Relaxed structures: InGa2N3

One point defect at a time was put into InGa2N3: In-on-Ga antisite (site 4 of 4); Ga-on-In antisite (site 1 of 2). The perfect cell has 36 atoms. Its lattice was held, and the atoms relaxed.

InGa2N3 (P3m1), relaxed in PBEsol (VASP):
{"group": "P3m1", "cell": {"a": 3.293, "c": 16.222}, "sites": [["Ga", "1b", "1/3", "2/3", 0.1763], ["Ga", "1b", "1/3", "2/3", 0.4912], ["Ga", "1b", "1/3", "2/3", 0.8337], ["Ga", "1c", "2/3", "1/3", 0.3338], ["In", "1c", "2/3", "1/3", 0.0051], ["In", "1c", "2/3", "1/3", 0.6626], ["N", "1b", "1/3", "2/3", 0.2963], ["N", "1b", "1/3", "2/3", 0.6096], ["N", "1b", "1/3", "2/3", 0.9522], ["N", "1c", "2/3", "1/3", 0.1389], ["N", "1c", "2/3", "1/3", 0.4537], ["N", "1c", "2/3", "1/3", 0.7964]]}

A neutral In-on-Ga antisite (site 4 of 4) in InGa2N3 (P3m1), 36-atom cell, relaxed in PBEsol (VASP):
{"group": "P31m", "cell": {"a": 5.704, "c": 16.222}, "sites": [["Ga", "1a", 0, 0, 0.1764], ["Ga", "1a", 0, 0, 0.4913], ["Ga", "2b", "1/3", "2/3", 0.1782], ["Ga", "2b", "1/3", "2/3", 0.4893], ["Ga", "2b", "1/3", "2/3", 0.833], ["Ga", "3c", 0, 0.6678, 0.3339], ["In", "1a", 0, 0, 0.8331], ["In", "3c", 0, 0.6605, 0.0078], ["In", "3c", 0, 0.6626, 0.6602], ["N", "1a", 0, 0, 0.2961], ["N", "1a", 0, 0, 0.6103], ["N", "1a", 0, 0, 0.9627], ["N", "2b", "1/3", "2/3", 0.2975], ["N", "2b", "1/3", "2/3", 0.6069], ["N", "2b", "1/3", "2/3", 0.9519], ["N", "3c", 0, 0.6412, 0.7927], ["N", "3c", 0, 0.6647, 0.141], ["N", "3c", 0, 0.6679, 0.4533]]}

A neutral Ga-on-In antisite (site 1 of 2) in InGa2N3 (P3m1), 36-atom cell, relaxed in PBEsol (VASP):
{"group": "P31m", "cell": {"a": 5.704, "c": 16.222}, "sites": [["Ga", "1a", 0, 0, 0.3341], ["Ga", "1a", 0, 0, 0.6605], ["Ga", "2b", "1/3", "2/3", 0.3363], ["Ga", "3c", 0, 0.3286, 0.4947], ["Ga", "3c", 0, 0.3298, 0.8301], ["Ga", "3c", 0, 0.3348, 0.1764], ["In", "1a", 0, 0, 0.0055], ["In", "2b", "1/3", "2/3", 0.0022], ["In", "2b", "1/3", "2/3", 0.6622], ["N", "1a", 0, 0, 0.1397], ["N", "1a", 0, 0, 0.4541], ["N", "1a", 0, 0, 0.7853], ["N", "2b", "1/3", "2/3", 0.1377], ["N", "2b", "1/3", "2/3", 0.4577], ["N", "2b", "1/3", "2/3", 0.7954], ["N", "3c", 0, 0.3106, 0.6145], ["N", "3c", 0, 0.3301, 0.9495], ["N", "3c", 0, 0.3346, 0.2974]]}
